Relaxed structures: CsKScBiTe4

In CsKScBiTe4, every Te atom was replaced by S or Se. Each began in the structure of CsKScBiTe4, and the atoms and the lattice relaxed within its symmetry.

CsKScBiTe4 (P2/m), relaxed in LDA (GPAW):
{"group": "P2/m", "cell": {"a": 7.633, "b": 4.324, "c": 8.62, "beta": 106.52}, "sites": [["Bi", "1f", 0, 0.5, 0.5], ["Cs", "1a", 0, 0, 0], ["K", "1e", 0.5, 0.5, 0], ["Sc", "1g", 0.5, 0, 0.5], ["Te", "2m", 0.2563, 0, 0.7028], ["Te", "2n", 0.2888, 0.5, 0.3081]]}

CsKScBiTe4 (P2/m), relaxed in r2SCAN+D3(BJ) (our DFT code):
{"group": "P2/m", "cell": {"a": 7.771, "b": 4.411, "c": 8.819, "beta": 106.49}, "sites": [["Bi", "1f", 0, 0.5, 0.5], ["Cs", "1a", 0, 0, 0], ["K", "1e", 0.5, 0.5, 0], ["Sc", "1g", 0.5, 0, 0.5], ["Te", "2m", 0.2539, 0, 0.7012], ["Te", "2n", 0.2879, 0.5, 0.3094]]}

CsKScBiS4 (P2/m), relaxed in PBEsol (our DFT code):
{"group": "P2/m", "cell": {"a": 6.964, "b": 3.944, "c": 7.875, "beta": 106.49}, "sites": [["Bi", "1f", 0, 0.5, 0.5], ["Cs", "1a", 0, 0, 0], ["K", "1e", 0.5, 0.5, 0], ["S", "2m", 0.2567, 0, 0.6979], ["S", "2n", 0.293, 0.5, 0.3157], ["Sc", "1g", 0.5, 0, 0.5]]}

CsKScBiS4 (P2/m), relaxed in r2SCAN+D3(BJ) (our DFT code):
{"group": "P2/m", "cell": {"a": 6.989, "b": 3.957, "c": 7.937, "beta": 106.41}, "sites": [["Bi", "1f", 0, 0.5, 0.5], ["Cs", "1a", 0, 0, 0], ["K", "1e", 0.5, 0.5, 0], ["S", "2m", 0.2562, 0, 0.6978], ["S", "2n", 0.2928, 0.5, 0.316], ["Sc", "1g", 0.5, 0, 0.5]]}

CsKScBiSe4 (P2/m), relaxed in PBEsol (our DFT code):
{"group": "P2/m", "cell": {"a": 7.24, "b": 4.104, "c": 8.195, "beta": 106.49}, "sites": [["Bi", "1f", 0, 0.5, 0.5], ["Cs", "1a", 0, 0, 0], ["K", "1e", 0.5, 0.5, 0], ["Sc", "1g", 0.5, 0, 0.5], ["Se", "2m", 0.2565, 0, 0.6999], ["Se", "2n", 0.2914, 0.5, 0.3125]]}

CsKScBiSe4 (P2/m), relaxed in LDA (GPAW):
{"group": "P2/m", "cell": {"a": 7.165, "b": 4.049, "c": 8.068, "beta": 106.49}, "sites": [["Bi", "1f", 0, 0.5, 0.5], ["Cs", "1a", 0, 0, 0], ["K", "1e", 0.5, 0.5, 0], ["Sc", "1g", 0.5, 0, 0.5], ["Se", "2m", 0.2583, 0, 0.7023], ["Se", "2n", 0.2919, 0.5, 0.311]]}

CsKScBiSe4 (P2/m), relaxed in r2SCAN+D3(BJ) (our DFT code):
{"group": "P2/m", "cell": {"a": 7.269, "b": 4.117, "c": 8.245, "beta": 106.43}, "sites": [["Bi", "1f", 0, 0.5, 0.5], ["Cs", "1a", 0, 0, 0], ["K", "1e", 0.5, 0.5, 0], ["Sc", "1g", 0.5, 0, 0.5], ["Se", "2m", 0.256, 0, 0.7002], ["Se", "2n", 0.2911, 0.5, 0.3126]]}
